Relaxed structures: ZrPtGe

In ZrPtGe, one Pt atom in 8 was replaced by Co, Ag or Ir. All runs used one cell of 24 atoms, in which the atoms and the lattice relaxed.

Co substituting for Pt in ZrPtGe (F-43m), 1 in 8, relaxed in PBEsol (VASP):
{"group": "F-43m", "cell": {"a": 12.196}, "sites": [["Co", "4a", 0, 0, 0], ["Ge", "16e", 0.1206, 0.1206, 0.1206], ["Ge", "16e", 0.1258, 0.1258, 0.6258], ["Pt", "4b", 0, 0, 0.5], ["Pt", "24g", 0.0001, 0.25, 0.25], ["Zr", "16e", 0.12, 0.12, 0.88], ["Zr", "16e", 0.1254, 0.1254, 0.3746]]}

Ag substituting for Pt in ZrPtGe (F-43m), 1 in 8, spin-polarized, relaxed in PBEsol (VASP):
{"group": "F-43m", "cell": {"a": 12.291}, "sites": [["Ag", "4a", 0, 0, 0], ["Ge", "16e", 0.1244, 0.1244, 0.6244], ["Ge", "16e", 0.1259, 0.1259, 0.1259], ["Pt", "4b", 0, 0, 0.5], ["Pt", "24g", 0.0005, 0.25, 0.75], ["Zr", "16e", 0.1249, 0.1249, 0.3751], ["Zr", "16e", 0.1265, 0.1265, 0.8735]]}

Ir substituting for Pt in ZrPtGe (F-43m), 1 in 8, relaxed in PBEsol (VASP):
{"group": "F-43m", "cell": {"a": 12.268}, "sites": [["Ge", "16e", 0.1233, 0.1233, 0.1233], ["Ge", "16e", 0.1251, 0.1251, 0.6251], ["Ir", "4a", 0, 0, 0], ["Pt", "4b", 0, 0, 0.5], ["Pt", "24g", 0.0008, 0.25, 0.25], ["Zr", "16e", 0.1245, 0.1245, 0.8755], ["Zr", "16e", 0.1251, 0.1251, 0.3749]]}
